Relaxed structures: ZnGa5O8

One point defect at a time was put into ZnGa5O8: O vacancy (next to 3 Ga and 1 Zn); Zn-on-Ga antisite (4-fold site); H interstitial. The perfect cell has 28 atoms. Its lattice was held, and the atoms relaxed.

ZnGa5O8 (I-4m2), relaxed in r2SCAN:
{"group": "I-4m2", "cell": {"a": 5.943, "c": 8.405}, "sites": [["Ga", "2d", 0, 0.5, 0.75], ["Ga", "8i", 0, 0.2523, 0.3739], ["O", "8i", 0, 0.2289, 0.6143], ["O", "8i", 0, 0.2739, 0.137], ["Zn", "2a", 0, 0, 0]]}

ZnGa5O8 (I-4m2), relaxed in PBEsol:
{"group": "I-4m2", "cell": {"a": 5.952, "c": 8.417}, "sites": [["Ga", "2d", 0, 0.5, 0.75], ["Ga", "8i", 0, 0.2523, 0.3738], ["O", "8i", 0, 0.2294, 0.6146], ["O", "8i", 0, 0.2732, 0.1366], ["Zn", "2a", 0, 0, 0]]}

A neutral O vacancy (next to 3 Ga and 1 Zn) in ZnGa5O8 (I-4m2), 28-atom cell, relaxed in r2SCAN:
27
Lattice="-4.2023 -4.2023 0 -4.2023 4.2023 0 0 0 -8.4046" pbc="T T T"
Zn -0.009 0.009 -8.398
O -5.116 -0.998 -7.492
O -3.205 0.914 -7.492
Ga -3.054 -1.149 -7.432
O -7.207 1.105 -7.241
O -5.307 3.005 -7.241
Ga -5.114 0.912 -6.772
Ga -2.107 2.107 -6.322
O -3.049 -1.154 -5.375
Ga -3.189 -3.11 -5.261
Ga -1.092 -1.014 -5.261
O -0.97 0.97 -5.141
O -3.268 3.268 -5.138
Zn -4.315 0.113 -4.374
O -3.239 -3.206 -3.196
O -0.996 -0.963 -3.196
Ga -3.146 3.146 -3.153
O -5.36 -1.125 -3.088
Ga -1.09 1.09 -3.118
O -3.078 1.158 -3.088
Ga -6.289 2.087 -2.109
O -1.177 1.177 -1.156
O -3.073 3.073 -1.171
Ga -5.29 -0.998 -1.078
O -5.159 0.956 -1.129
Ga -3.204 1.087 -1.078
O -3.199 -1.004 -1.017

A neutral O vacancy (next to 3 Ga and 1 Zn) in ZnGa5O8 (I-4m2), 28-atom cell, relaxed in PBEsol:
27
Lattice="-4.2087 -4.2087 0 -4.2087 4.2087 0 0 0 -8.4173" pbc="T T T"
Zn -0.008 0.008 -8.412
O -5.129 -1.008 -7.491
O -3.201 0.921 -7.491
Ga -3.061 -1.148 -7.435
O -7.219 1.103 -7.253
O -5.312 3.01 -7.253
Ga -5.132 0.924 -6.816
Ga -2.107 2.107 -6.331
O -3.058 -1.15 -5.383
Ga -3.191 -3.116 -5.267
Ga -1.093 -1.018 -5.267
O -0.975 0.975 -5.157
O -3.262 3.262 -5.162
Zn -4.334 0.126 -4.389
O -3.244 -3.215 -3.211
O -0.993 -0.965 -3.211
Ga -3.149 3.149 -3.159
O -5.366 -1.12 -3.096
Ga -1.092 1.092 -3.125
O -3.088 1.157 -3.096
Ga -6.294 2.086 -2.108
O -1.175 1.175 -1.154
O -3.078 3.078 -1.167
Ga -5.295 -1.002 -1.078
O -5.168 0.96 -1.091
Ga -3.206 1.087 -1.078
O -3.208 -1.001 -1.01

A neutral Zn-on-Ga antisite (4-fold site) in ZnGa5O8 (I-4m2), 28-atom cell, relaxed in r2SCAN:
{"group": "P-4m2", "cell": {"a": 5.943, "c": 8.405}, "sites": [["Ga", "1c", 0.5, 0.5, 0.5], ["Ga", "4j", 0, 0.2467, 0.6246], ["Ga", "4k", 0.2502, 0.5, 0.8765], ["O", "4j", 0, 0.2268, 0.3874], ["O", "4j", 0, 0.2757, 0.8599], ["O", "4k", 0.2338, 0.5, 0.6311], ["O", "4k", 0.2743, 0.5, 0.1134], ["Zn", "1a", 0, 0, 0], ["Zn", "2g", 0, 0.5, 0.2492]]}

A neutral Zn-on-Ga antisite (4-fold site) in ZnGa5O8 (I-4m2), 28-atom cell, relaxed in PBEsol:
{"group": "P-4m2", "cell": {"a": 5.952, "c": 8.417}, "sites": [["Ga", "1c", 0.5, 0.5, 0.5], ["Ga", "4j", 0, 0.2467, 0.6247], ["Ga", "4k", 0.2502, 0.5, 0.8766], ["O", "4j", 0, 0.2274, 0.3871], ["O", "4j", 0, 0.275, 0.8605], ["O", "4k", 0.2337, 0.5, 0.6314], ["O", "4k", 0.2737, 0.5, 0.1138], ["Zn", "1a", 0, 0, 0], ["Zn", "2g", 0, 0.5, 0.2492]]}

A neutral H interstitial in ZnGa5O8 (I-4m2), 28-atom cell, relaxed in r2SCAN:
29
Lattice="-4.2023 -4.2023 0 -4.2023 4.2023 0 0 0 -8.4046" pbc="T T T"
O -5.17 -0.96 -7.45
O -3.217 0.993 -7.385
O -1.137 -1.129 -7.277
Ga -3.122 -1.034 -7.349
Ga -5.244 1.088 -7.349
O -3.044 -3.037 -7.205
Ga -6.299 -2.089 -6.302
O -3.067 -1.145 -5.365
O -5.355 1.143 -5.365
Ga -3.162 -3.154 -5.295
Ga -1.092 -1.085 -5.248
O -1.016 0.948 -5.188
O -3.262 3.193 -5.188
Zn -4.216 -0.006 -4.214
O -3.285 -3.278 -3.388
O -1.05 -1.042 -3.173
O -5.358 -1.148 -3.057
Ga -1.09 1.032 -3.149
O -3.06 1.15 -3.095
Ga -3.178 3.119 -3.149
Ga -2.221 -2.213 -1.99
O -1.198 1.17 -1.169
O -3.04 3.012 -1.169
H -3.135 -3.128 -1.114
Ga -5.249 -1.039 -1.078
Ga -3.125 1.085 -1.067
O -3.223 -0.841 -0.948
O -5.051 0.987 -0.948
Zn -4.156 -4.148 -0.059

A neutral H interstitial in ZnGa5O8 (I-4m2), 28-atom cell, relaxed in PBEsol:
29
Lattice="-4.2087 -4.2087 0 -4.2087 4.2087 0 0 0 -8.4173" pbc="T T T"
O -5.179 -0.963 -7.458
Ga -3.127 -1.036 -7.36
O -3.221 0.995 -7.396
Ga -5.252 1.089 -7.36
O -1.136 -1.128 -7.288
O -3.052 -3.044 -7.224
Ga -6.309 -2.092 -6.311
O -3.077 -1.146 -5.372
O -5.362 1.14 -5.372
Ga -3.169 -3.161 -5.306
Ga -1.095 -1.088 -5.253
O -1.019 0.95 -5.198
O -3.266 3.197 -5.198
Zn -4.221 -0.005 -4.221
O -3.292 -3.284 -3.396
O -1.052 -1.044 -3.178
Ga -1.091 1.035 -3.154
Ga -3.182 3.126 -3.154
O -5.364 -1.147 -3.065
O -3.067 1.15 -3.101
Ga -2.22 -2.213 -1.997
O -1.193 1.171 -1.167
O -3.045 3.024 -1.167
H -3.146 -3.138 -1.117
Ga -5.254 -1.038 -1.081
Ga -3.127 1.089 -1.066
O -3.227 -0.841 -0.948
O -5.058 0.99 -0.948
Zn -4.169 -4.161 -0.053
